Relaxed structures: Ni3AgCu4

One point defect at a time was put into Ni3AgCu4: Ni vacancy (next to 6 Cu and 6 Ni); Ni-on-Ag antisite. The perfect cell has 32 atoms. Its lattice was held, and the atoms relaxed.

A neutral Ni vacancy (next to 6 Cu and 6 Ni) in Ni3AgCu4 (Pmm2), 32-atom cell, spin-polarized, relaxed in r2SCAN:
{"group": "Fmm2", "cell": {"a": 10.295, "b": 14.259, "c": 10.274}, "sites": [["Ag", "8b", 0.25, 0.25, 0.0011], ["Ag", "8c", 0, 0.2487, 0.4998], ["Cu", "4a", 0, 0, 0.2509], ["Cu", "4a", 0, 0, 0.7523], ["Cu", "8b", 0.25, 0.25, 0.2535], ["Cu", "8c", 0, 0.2493, 0.752], ["Cu", "8d", 0.2498, 0, 0.2498], ["Cu", "16e", 0.1238, 0.1148, 0.6255], ["Cu", "16e", 0.1247, 0.1182, 0.1292], ["Ni", "4a", 0, 0, 0.9962], ["Ni", "8d", 0.2455, 0, 0.9938], ["Ni", "16e", 0.1236, 0.1144, 0.375], ["Ni", "16e", 0.125, 0.1174, 0.8715]]}

A neutral Ni vacancy (next to 6 Cu and 6 Ni) in Ni3AgCu4 (Pmm2), 32-atom cell, spin-polarized, relaxed in PBEsol:
{"group": "Fmm2", "cell": {"a": 10.242, "b": 14.198, "c": 10.225}, "sites": [["Ag", "8b", 0.25, 0.25, 0.0013], ["Ag", "8c", 0, 0.2486, 0.4999], ["Cu", "4a", 0, 0, 0.2521], ["Cu", "4a", 0, 0, 0.7532], ["Cu", "8b", 0.25, 0.25, 0.2533], ["Cu", "8c", 0, 0.2496, 0.7518], ["Cu", "8d", 0.2498, 0, 0.2507], ["Cu", "16e", 0.1237, 0.1146, 0.6247], ["Cu", "16e", 0.1247, 0.1184, 0.1289], ["Ni", "4a", 0, 0, 0.9969], ["Ni", "8d", 0.2452, 0, 0.995], ["Ni", "16e", 0.1244, 0.1156, 0.3746], ["Ni", "16e", 0.1248, 0.1185, 0.8713]]}

A neutral Ni-on-Ag antisite in Ni3AgCu4 (Pmm2), 32-atom cell, spin-polarized, relaxed in r2SCAN:
{"group": "Fmm2", "cell": {"a": 10.295, "b": 14.259, "c": 10.274}, "sites": [["Ag", "4a", 0, 0, 0.748], ["Ag", "8d", 0.2447, 0, 0.252], ["Cu", "4a", 0, 0, 0.0071], ["Cu", "4a", 0, 0, 0.4934], ["Cu", "8b", 0.25, 0.25, 0.4998], ["Cu", "8c", 0, 0.2499, 0.5001], ["Cu", "8d", 0.2499, 0, 0.5039], ["Cu", "16e", 0.1216, 0.1301, 0.3759], ["Cu", "16e", 0.1257, 0.1311, 0.8795], ["Ni", "4a", 0, 0, 0.2433], ["Ni", "8b", 0.25, 0.25, 0.2444], ["Ni", "8c", 0, 0.2479, 0.7454], ["Ni", "16e", 0.1205, 0.1305, 0.1268], ["Ni", "16e", 0.1263, 0.1324, 0.6219]]}

A neutral Ni-on-Ag antisite in Ni3AgCu4 (Pmm2), 32-atom cell, spin-polarized, relaxed in PBEsol:
{"group": "Fmm2", "cell": {"a": 10.242, "b": 14.198, "c": 10.225}, "sites": [["Ag", "4a", 0, 0, 0.7493], ["Ag", "8d", 0.2444, 0, 0.251], ["Cu", "4a", 0, 0, 0.0082], ["Cu", "4a", 0, 0, 0.4947], ["Cu", "8b", 0.25, 0.25, 0.0005], ["Cu", "8c", 0, 0.25, 0.0008], ["Cu", "8d", 0.25, 0, 0.503], ["Cu", "16e", 0.1217, 0.13, 0.3752], ["Cu", "16e", 0.1258, 0.131, 0.8789], ["Ni", "4a", 0, 0, 0.2465], ["Ni", "8b", 0.25, 0.25, 0.2457], ["Ni", "8c", 0, 0.2481, 0.7461], ["Ni", "16e", 0.1213, 0.1301, 0.1259], ["Ni", "16e", 0.1259, 0.1313, 0.6218]]}
